Relaxed structures: Zr2RuPd

One point defect at a time was put into Zr2RuPd: Ru-on-Zr antisite; Ru vacancy; Zr-on-Pd antisite. The perfect cell has 32 atoms. Its lattice was held, and the atoms relaxed.

Zr2RuPd (P4/mmm), relaxed in PBEsol:
{"group": "P4/mmm", "cell": {"a": 3.227, "c": 6.719}, "sites": [["Pd", "1d", 0.5, 0.5, 0.5], ["Ru", "1c", 0.5, 0.5, 0], ["Zr", "2g", 0, 0, 0.2409]]}

A neutral Ru-on-Zr antisite in Zr2RuPd (P4/mmm), 32-atom cell, relaxed in r2SCAN:
{"group": "I4mm", "cell": {"a": 9.211, "c": 13.539}, "sites": [["Pd", "8d", 0, 0.2425, 0.7373], ["Pd", "8d", 0, 0.2538, 0.2672], ["Ru", "2a", 0, 0, 0.1262], ["Ru", "8d", 0, 0.251, 0.4998], ["Ru", "8d", 0, 0.2547, 0.9943], ["Zr", "2a", 0, 0, 0.3765], ["Zr", "2a", 0, 0, 0.616], ["Zr", "2a", 0, 0, 0.8825], ["Zr", "4b", 0, 0.5, 0.1197], ["Zr", "4b", 0, 0.5, 0.379], ["Zr", "8c", 0.2234, 0.2234, 0.1219], ["Zr", "8c", 0.2463, 0.2463, 0.8799]]}

A neutral Ru-on-Zr antisite in Zr2RuPd (P4/mmm), 32-atom cell, relaxed in PBEsol:
{"group": "I4mm", "cell": {"a": 9.126, "c": 13.439}, "sites": [["Pd", "8d", 0, 0.242, 0.7375], ["Pd", "8d", 0, 0.2499, 0.2658], ["Ru", "2a", 0, 0, 0.1223], ["Ru", "8d", 0, 0.2506, 0.4997], ["Ru", "8d", 0, 0.2565, 0.9959], ["Zr", "2a", 0, 0, 0.3789], ["Zr", "2a", 0, 0, 0.6162], ["Zr", "2a", 0, 0, 0.8847], ["Zr", "4b", 0, 0.5, 0.1196], ["Zr", "4b", 0, 0.5, 0.3778], ["Zr", "8c", 0.2259, 0.2259, 0.1218], ["Zr", "8c", 0.2449, 0.2449, 0.8801]]}

A neutral Ru vacancy in Zr2RuPd (P4/mmm), 32-atom cell, relaxed in r2SCAN:
{"group": "I4/mmm", "cell": {"a": 9.211, "c": 13.539}, "sites": [["Pd", "4d", 0, 0.5, 0.25], ["Pd", "4e", 0, 0, 0.2495], ["Pd", "8f", 0.25, 0.25, 0.25], ["Ru", "2b", 0, 0, 0.5], ["Ru", "4c", 0, 0.5, 0], ["Ru", "8h", 0.2492, 0.2492, 0.5], ["Zr", "16n", 0, 0.2474, 0.1176], ["Zr", "16n", 0, 0.251, 0.3789]]}

A neutral Ru vacancy in Zr2RuPd (P4/mmm), 32-atom cell, relaxed in PBEsol:
{"group": "I4/mmm", "cell": {"a": 9.126, "c": 13.439}, "sites": [["Pd", "4d", 0, 0.5, 0.25], ["Pd", "4e", 0, 0, 0.2524], ["Pd", "8f", 0.25, 0.25, 0.25], ["Ru", "2b", 0, 0, 0.5], ["Ru", "4c", 0, 0.5, 0], ["Ru", "8h", 0.2488, 0.2488, 0.5], ["Zr", "16n", 0, 0.2462, 0.1175], ["Zr", "16n", 0, 0.2517, 0.3791]]}

A neutral Zr-on-Pd antisite in Zr2RuPd (P4/mmm), 32-atom cell, relaxed in r2SCAN:
{"group": "I4/mmm", "cell": {"a": 9.211, "c": 13.539}, "sites": [["Pd", "2b", 0, 0, 0.5], ["Pd", "4c", 0, 0.5, 0], ["Pd", "8h", 0.2467, 0.2467, 0.5], ["Ru", "4d", 0, 0.5, 0.25], ["Ru", "4e", 0, 0, 0.2501], ["Ru", "8f", 0.25, 0.25, 0.25], ["Zr", "2a", 0, 0, 0], ["Zr", "16n", 0, 0.2483, 0.3701], ["Zr", "16n", 0, 0.2529, 0.1302]]}

A neutral Zr-on-Pd antisite in Zr2RuPd (P4/mmm), 32-atom cell, relaxed in PBEsol:
{"group": "I4/mmm", "cell": {"a": 9.126, "c": 13.439}, "sites": [["Pd", "2b", 0, 0, 0.5], ["Pd", "4c", 0, 0.5, 0], ["Pd", "8h", 0.2468, 0.2468, 0.5], ["Ru", "4d", 0, 0.5, 0.25], ["Ru", "4e", 0, 0, 0.2495], ["Ru", "8f", 0.25, 0.25, 0.25], ["Zr", "2a", 0, 0, 0], ["Zr", "16n", 0, 0.2484, 0.3699], ["Zr", "16n", 0, 0.2528, 0.1301]]}
